Crystal record: TiVB2 (Pmc21)

This crystal was built from MnB (Pnma) by replacing Mn by V, then making a 2 + 2 superlattice of V and Ti (001) planes.

How was it computed?
The geometry is from r2SCAN (VASP, 520 eV cutoff) under symmetry constraints. Single-point runs followed with RPA@r2SCAN (VASP). Values from the machine-learned potential PET-MAD-S 1.6 follow a separate relaxation.

Computing times, on virtual CPUs of a shared Intel Xeon server
Method | k-points | One run
r2SCAN (VASP) | 13×9×7 | not given
r2SCAN (GPAW) | 13×9×7 | 4.2 min on 6 CPUs
SCAN+rVV10 (VASP) | 13×9×7 | not given
TPSS (VASP) | 13×9×7 | not given
RPA@r2SCAN (VASP) | n/a | not given
PET-MAD-S 1.6 | n/a | under 1 s on 1 CPU
One run is the wall time to compute the 8-atom cell from scratch, at fixed geometry with those k-points, plus any analysis of its bands, orbitals and charges, which differs between methods. The RPA's time for a cell covers about twenty starts of its program, on the primitive cell and several k-meshes, which count as one run.

The RPA's numerical error is about 5 meV per atom in a crystal with a clear gap and 15 in one without, or at times three times that, so it doesn't resolve smaller differences. The density of states is a broadened average over interpolated bands, and can be 20% or more from the value at the Fermi level itself.

Where are the atoms?
data_TiVB2
_symmetry_space_group_name_H-M 'Pmc21'
_symmetry_Int_Tables_number 26
_cell_length_a 2.993
_cell_length_b 4.455
_cell_length_c 5.877
_cell_angle_alpha 90
_cell_angle_beta 90
_cell_angle_gamma 90
loop_
_atom_site_label
_atom_site_fract_x
_atom_site_fract_y
_atom_site_fract_z
B1 0.5 0.6394 0.4676
B2 0 0.1575 0.0284
Ti1 0.5 0.1295 0.3269
V1 0 0.6249 0.1771

What does the calculation predict?
Property | r2SCAN | RPA@r2SCAN | PET-MAD-S 1.6
Formation energy (eV/atom) | −0.889 | −0.840 | −0.906
Volume per atom (Å³) | 9.79 | n/a | 9.81
Bulk modulus (GPa) | n/a | n/a | 196
Density of states within 0.4 eV of E_F (states/eV per atom) | 0.41 | n/a | n/a

It has no band gap in r2SCAN, and the states at the Fermi level are mainly V d and Ti d.

What is known of its stability?
At 0 K, PET-MAD-S 1.6 finds no imaginary vibration in a supercell of 32 atoms.